Relaxed structures: Sr2CdO3

Films of Sr2CdO3 were cut with (001), (010) or (100) faces. Each has the bulk's composition, and bare surfaces. Indices refer to the conventional cell of the ordered crystal (Immm). On the cubic axes of the simpler crystal in which Sr and Cd aren't told apart, (001) is of the type {110}, (010) is of the type {100} and (100) is of the type {110}. The in-plane lattice was held at the bulk's, and all atoms relaxed.

The (001) surface of Sr2CdO3 (Immm), 10.4 Å film, relaxed in HSE06:
12
Lattice="5.0535 0 0 0 3.529 0 0 0 21.6368" pbc="T T F"
Sr 0 0 6.554
O 2.527 0 6.68
O 0 1.765 8.098
Cd 2.527 1.765 8.109
Sr 0 0 9.943
O 2.527 0 9.903
O 0 1.765 11.733
Sr 2.527 1.765 11.694
Cd 0 0 13.528
O 2.527 0 13.539
O 0 1.765 14.957
Sr 2.527 1.765 15.083

The (001) surface of Sr2CdO3 (Immm), 10.4 Å film, relaxed in PBEsol:
12
Lattice="5.0301 0 0 0 3.5189 0 0 0 21.6368" pbc="T T F"
Sr 0 0 6.58
O 2.515 0 6.711
O 0 1.759 8.12
Cd 2.515 1.759 8.142
Sr 0 0 9.945
O 2.515 0 9.924
O 0 1.759 11.712
Sr 2.515 1.759 11.692
Cd 0 0 13.495
O 2.515 0 13.517
O 0 1.759 14.926
Sr 2.515 1.759 15.057

The (001) surface of Sr2CdO3 (Immm), 10.4 Å film, relaxed in r2SCAN:
12
Lattice="5.0591 0 0 0 3.5365 0 0 0 21.6368" pbc="T T F"
Sr 0 0 6.544
O 2.53 0 6.685
O 0 1.768 8.102
Cd 2.53 1.768 8.124
Sr 0 0 9.938
O 2.53 0 9.904
O 0 1.768 11.733
Sr 2.53 1.768 11.699
Cd 0 0 13.513
O 2.53 0 13.535
O 0 1.768 14.951
Sr 2.53 1.768 15.093

The (010) surface of Sr2CdO3 (Immm), 10.1 Å film, relaxed in HSE06:
24
Lattice="10.5111 0 0 0 3.529 0 0 0 20.5452" pbc="T T F"
O 0 0 6.499
Sr 1.8 1.765 6.473
Sr 8.711 1.765 6.473
O 3.645 0 6.584
O 6.866 0 6.584
Cd 5.256 1.765 6.666
Cd 0 0 8.881
O 1.678 1.765 8.927
O 8.833 1.765 8.927
Sr 3.538 0 9.069
Sr 6.973 0 9.069
O 5.256 1.765 9.118
O 0 0 11.427
Sr 1.717 1.765 11.476
Sr 8.794 1.765 11.476
O 3.578 0 11.618
O 6.933 0 11.618
Cd 5.256 1.765 11.665
Cd 0 0 13.879
O 1.61 1.765 13.962
O 5.256 1.765 14.046
O 8.901 1.765 13.962
Sr 3.456 0 14.072
Sr 7.056 0 14.072

The (010) surface of Sr2CdO3 (Immm), 10.1 Å film, relaxed in PBEsol:
24
Lattice="10.4274 0 0 0 3.5189 0 0 0 20.5452" pbc="T T F"
O 0 0 6.508
Sr 1.789 1.759 6.49
Sr 8.638 1.759 6.49
O 3.611 0 6.608
O 6.816 0 6.608
Cd 5.214 1.759 6.701
Cd 0 0 8.882
O 1.679 1.759 8.927
O 8.748 1.759 8.927
Sr 3.509 0 9.082
Sr 6.918 0 9.082
O 5.214 1.759 9.148
O 0 0 11.398
Sr 1.705 1.759 11.464
Sr 8.723 1.759 11.464
O 3.535 0 11.619
O 6.893 0 11.619
Cd 5.214 1.759 11.663
Cd 0 0 13.844
O 1.602 1.759 13.937
O 8.825 1.759 13.937
O 5.214 1.759 14.037
Sr 3.425 0 14.056
Sr 7.003 0 14.056

The (010) surface of Sr2CdO3 (Immm), 10.1 Å film, relaxed in r2SCAN:
24
Lattice="10.5098 0 0 0 3.5365 0 0 0 20.5452" pbc="T T F"
O 0 0 6.494
Sr 1.802 1.768 6.461
Sr 8.708 1.768 6.461
O 3.647 0 6.583
O 6.863 0 6.583
Cd 5.255 1.768 6.672
Cd 0 0 8.884
O 1.68 1.768 8.922
O 8.829 1.768 8.922
Sr 3.534 0 9.072
Sr 6.976 0 9.072
O 5.255 1.768 9.131
O 0 0 11.414
Sr 1.721 1.768 11.474
Sr 8.789 1.768 11.474
O 3.574 0 11.623
O 6.935 0 11.623
Cd 5.255 1.768 11.661
Cd 0 0 13.874
O 1.608 1.768 13.962
O 8.901 1.768 13.962
Sr 3.453 0 14.084
Sr 7.057 0 14.084
O 5.255 1.768 14.051

The (100) surface of Sr2CdO3 (Immm), 10.6 Å film, relaxed in HSE06:
36
Lattice="10.5111 0 0 0 5.0535 0 0 0 21.7973" pbc="T T F"
Sr 1.783 2.527 6.402
Sr 8.728 2.527 6.402
O 1.704 0 6.581
O 5.256 0 6.61
O 8.807 0 6.581
Cd 5.256 2.527 6.887
Cd 0 0 7.932
O 0 2.527 8.023
O 3.465 2.527 8.103
O 7.047 2.527 8.103
Sr 3.493 0 8.195
Sr 7.018 0 8.195
Sr 1.715 2.527 9.963
Sr 8.796 2.527 9.963
O 1.701 0 10.105
O 5.256 0 10.071
O 8.811 0 10.105
Cd 5.256 2.527 10.278
Cd 0 0 11.519
O 0 2.527 11.726
O 3.555 2.527 11.692
O 6.956 2.527 11.692
Sr 3.54 0 11.834
Sr 6.971 0 11.834
Sr 1.763 2.527 13.602
Sr 8.748 2.527 13.602
O 1.791 0 13.695
O 8.72 0 13.695
O 5.256 0 13.775
Cd 5.256 2.527 13.865
Cd 0 0 14.911
O 0 2.527 15.187
O 3.551 2.527 15.217
O 6.96 2.527 15.217
Sr 3.472 0 15.395
Sr 7.039 0 15.395

The (100) surface of Sr2CdO3 (Immm), 10.6 Å film, relaxed in PBEsol:
36
Lattice="10.4274 0 0 0 5.0301 0 0 0 21.7973" pbc="T T F"
Sr 1.768 2.515 6.417
Sr 8.66 2.515 6.417
O 1.692 0 6.603
O 5.214 0 6.635
O 8.736 0 6.603
Cd 5.214 2.515 6.899
Cd 0 0 7.983
O 0 2.515 8.042
O 3.428 2.515 8.129
O 7 2.515 8.129
Sr 3.459 0 8.217
Sr 6.968 0 8.217
Sr 1.697 2.515 9.968
Sr 8.731 2.515 9.968
O 1.691 0 10.109
O 5.214 0 10.069
O 8.736 0 10.109
Cd 5.214 2.515 10.246
Cd 0 0 11.551
O 0 2.515 11.728
O 3.523 2.515 11.688
O 6.905 2.515 11.688
Sr 3.517 0 11.829
Sr 6.91 0 11.829
Sr 1.754 2.515 13.581
Sr 8.673 2.515 13.581
O 1.786 0 13.668
O 8.641 0 13.668
O 5.214 0 13.755
Cd 5.214 2.515 13.815
Cd 0 0 14.898
O 0 2.515 15.162
O 3.522 2.515 15.194
O 6.905 2.515 15.194
Sr 3.446 0 15.38
Sr 6.981 0 15.38

The (100) surface of Sr2CdO3 (Immm), 10.6 Å film, relaxed in r2SCAN:
36
Lattice="10.5098 0 0 0 5.0591 0 0 0 21.7973" pbc="T T F"
Sr 1.779 2.53 6.407
Sr 8.731 2.53 6.407
O 1.692 0 6.603
O 5.255 0 6.6
O 8.818 0 6.603
Cd 5.255 2.53 6.864
Cd 0 0 8.008
O 0 2.53 8.045
O 3.48 2.53 8.128
O 7.029 2.53 8.128
Sr 3.49 0 8.203
Sr 7.02 0 8.203
Sr 1.711 2.53 9.969
Sr 8.798 2.53 9.969
O 1.685 0 10.101
O 5.255 0 10.06
O 8.824 0 10.101
Cd 5.255 2.53 10.22
Cd 0 0 11.577
O 0 2.53 11.738
O 3.569 2.53 11.696
O 6.94 2.53 11.696
Sr 3.543 0 11.829
Sr 6.966 0 11.829
Sr 1.765 2.53 13.595
Sr 8.745 2.53 13.595
O 1.775 0 13.67
O 8.735 0 13.67
O 5.255 0 13.753
Cd 5.255 2.53 13.789
Cd 0 0 14.934
O 0 2.53 15.198
O 3.563 2.53 15.195
O 6.947 2.53 15.195
Sr 3.476 0 15.39
Sr 7.034 0 15.39
